Hf5ZrN6 (P2/m)

The starting structure is that of HfN (Fm-3m), with 1/6 of the Hf replaced by Zr in one ordered arrangement.

PBEsol: plane-wave DFT (VASP), gave the structure
PET-MAD-S 1.6: machine-learned potential, relaxed for itself

Computing times, on virtual CPUs of a shared server
Method | k-points | One run
PBEsol (VASP) | 6×11×5 | 3.8 min on 2 CPUs
SCAN (VASP) | 6×11×5 | 3.6 min on 6 CPUs
PET-MAD-S 1.6 | n/a | under 1 s on 1 CPU
One run is the wall time to compute the 12-atom cell from scratch, at fixed geometry with those k-points, plus any analysis of its bands, orbitals and charges, which differs between methods.

The density of states is a broadened average over interpolated bands, and can be 20% or more from the value at the Fermi level itself. The k-mesh alone can make changes of about 3% in the density of states, so its trend here is hardly resolved.

The crystal is monoclinic (P2/m). Its primitive cell in extended XYZ format, in Å:
12
Lattice="0 -0.0044 5.5115 3.1845 0 0 0 7.7952 -0.0001" pbc="T T T"
N 0 3.898 0
N 1.592 3.895 2.756
N 0 1.318 1.867
N 1.592 6.457 0.949
N 1.592 1.334 4.562
N 0 6.473 3.644
Zr 0 0 0
Hf 0 5.19 1.832
Hf 1.592 5.204 4.599
Hf 0 2.601 3.68
Hf 1.592 -0.002 2.756
Hf 1.592 2.586 0.913

At 0 K, PET-MAD-S 1.6 finds no imaginary vibration in a supercell of 24 atoms.

Property | Method and value
Formation energy (eV/atom) | PBEsol gives −1.982, PET-MAD-S 1.6 gives −1.925
Volume per atom (Å³) | PBEsol gives 11.40, PET-MAD-S 1.6 gives 11.72
Bulk modulus (GPa) | PET-MAD-S 1.6 gives 225
Density of states within 0.4 eV of E_F (states/eV per atom) | PBEsol gives 0.29

It has no band gap in PBEsol, and the states at the Fermi level are mainly Hf d.